Relaxed structures: TiPt3

The amount of Sn in TiPt3 was varied, by putting it in place of one Ti atom in cells of 32 and 16 atoms. In each cell the atoms and the lattice relaxed.

Sn substituting for Ti in TiPt3 (Pm-3m), 12.5% Sn, relaxed in r2SCAN:
{"group": "Pm-3m", "cell": {"a": 7.869}, "sites": [["Pt", "12i", 0, 0.2553, 0.2553], ["Pt", "12j", 0.2508, 0.2508, 0.5], ["Sn", "1a", 0, 0, 0], ["Ti", "1b", 0.5, 0.5, 0.5], ["Ti", "3c", 0, 0.5, 0.5], ["Ti", "3d", 0, 0, 0.5]]}

Sn substituting for Ti in TiPt3 (Pm-3m), 12.5% Sn, relaxed in PBEsol:
{"group": "Pm-3m", "cell": {"a": 7.827}, "sites": [["Pt", "12i", 0, 0.2554, 0.2554], ["Pt", "12j", 0.2508, 0.2508, 0.5], ["Sn", "1a", 0, 0, 0], ["Ti", "1b", 0.5, 0.5, 0.5], ["Ti", "3c", 0, 0.5, 0.5], ["Ti", "3d", 0, 0, 0.5]]}

Sn substituting for Ti in TiPt3 (Pm-3m), 12.5% Sn, relaxed in r2SCAN+D3(BJ):
{"group": "Pm-3m", "cell": {"a": 7.832}, "sites": [["Pt", "12i", 0, 0.255, 0.255], ["Pt", "12j", 0.2508, 0.2508, 0.5], ["Sn", "1a", 0, 0, 0], ["Ti", "1b", 0.5, 0.5, 0.5], ["Ti", "3c", 0, 0.5, 0.5], ["Ti", "3d", 0, 0, 0.5]]}

Sn substituting for Ti in TiPt3 (Pm-3m), 12.5% Sn, relaxed in HSE06:
{"group": "Pm-3m", "cell": {"a": 7.846}, "sites": [["Pt", "12i", 0, 0.2552, 0.2552], ["Pt", "12j", 0.2508, 0.2508, 0.5], ["Sn", "1a", 0, 0, 0], ["Ti", "1b", 0.5, 0.5, 0.5], ["Ti", "3c", 0, 0.5, 0.5], ["Ti", "3d", 0, 0, 0.5]]}

Sn substituting for Ti in TiPt3 (Pm-3m), 25% Sn, relaxed in r2SCAN:
{"group": "Im-3m", "cell": {"a": 7.895}, "sites": [["Pt", "24h", 0, 0.2546, 0.2546], ["Sn", "2a", 0, 0, 0], ["Ti", "6b", 0, 0, 0.5]]}

Sn substituting for Ti in TiPt3 (Pm-3m), 25% Sn, relaxed in PBEsol:
{"group": "Im-3m", "cell": {"a": 7.854}, "sites": [["Pt", "24h", 0, 0.2547, 0.2547], ["Sn", "2a", 0, 0, 0], ["Ti", "6b", 0, 0, 0.5]]}

Sn substituting for Ti in TiPt3 (Pm-3m), 25% Sn, relaxed in r2SCAN+D3(BJ):
{"group": "Im-3m", "cell": {"a": 7.858}, "sites": [["Pt", "24h", 0, 0.2544, 0.2544], ["Sn", "2a", 0, 0, 0], ["Ti", "6b", 0, 0, 0.5]]}

Sn substituting for Ti in TiPt3 (Pm-3m), 25% Sn, relaxed in HSE06:
{"group": "Im-3m", "cell": {"a": 7.872}, "sites": [["Pt", "24h", 0, 0.2546, 0.2546], ["Sn", "2a", 0, 0, 0], ["Ti", "6b", 0, 0, 0.5]]}
